Zr2Ta2Au (I4/mmm)

This crystal was modelled from Zr2Ta2Rh (I4/mmm) by replacing Rh by Au.

Method
The geometry is from r2SCAN (our DFT code, 500 eV cutoff) under symmetry constraints. Values from PBEsol (our DFT code) follow a separate relaxation.

Computing times, on virtual CPUs of a shared AMD EPYC server
Method | k-points | One run
r2SCAN (our DFT code) | 12×12×12 | 85 s on 1 CPU
PBEsol (our DFT code) | 12×12×12 | 49 s on 1 CPU
TM (VASP) | 12×12×12 | not given
r2SCAN+D3(BJ)-ATM (our DFT code) | 12×12×12 | 50 s on 1 CPU
HSE06 (our DFT code) | 10×10×10 | 64 s on 12 CPUs
One run is the wall time to compute the 5-atom cell from scratch, at fixed geometry with those k-points, plus any analysis of its bands, orbitals and charges, which differs between methods.

The plasma energy is the unscreened one, from the bands' slopes on the Fermi surface, which was sampled on a fine grid of its own, and not on the k-mesh. It is not the plasmon's energy, which is shifted by transitions between bands. Among metals that have been measured, Drude fits to optical data mostly come within 10% of such values for simple and noble metals. They are up to about 40% lower for transition metals and their compounds, and lower still for strongly correlated ones. The mean over directions is a root mean square. Spin-orbit coupling can matter with Au and Ta: in tests on metals with 5d elements, it lowered the plasma energy by 5% typically and 17% at most. The resistivity is only the part that phonons cause in a perfect, ordered crystal, by the Boltzmann equation with harmonic phonons and no thermal expansion. In tests, half of 74 compounds measured 1.1 to 2 times r2SCAN's value, or 1.2 to 2.1 times PBEsol's, in part from their defects. A quarter measured more, carbides often several times as much, and a few about a third less than was computed. Spin-orbit coupling is left out, and can matter with Au or Ta: in tests with Ta, W, Re, Ir and Pt, leaving it out put the resistivity 4 to 36% low. The mean over directions is the inverse of the mean conductivity, and is near a polycrystal's value.

Structure
The crystal is tetragonal (I4/mmm). Its primitive cell in fractional coordinates:
a, b, c = 3.382, 3.382, 8.907 Å; α, β, γ = 100.94°, 79.06°, 90°
Zr 0.3968 0.6032 0.2063
Zr 0.6032 0.3968 0.7937
Au 0 0 0
Ta 0.2063 0.7937 0.5875
Ta 0.7937 0.2063 0.4125

Properties
Method | Formation energy (eV/atom) | Volume per atom (Å³) | Resistivity from phonons at 300 K (mean over directions), in μΩ cm | Drude plasma energy (mean over directions), in eV
r2SCAN | −0.230 | 19.63 | 39.6 | 4.42
PBEsol | −0.234 | 19.09 | 37.6 | 4.40

It has no band gap in r2SCAN, and the states at the Fermi level are mainly Zr d and Ta d. It has none in HSE06 either.

Stability
At 0 K, r2SCAN finds no imaginary vibration in a supercell of 320 atoms.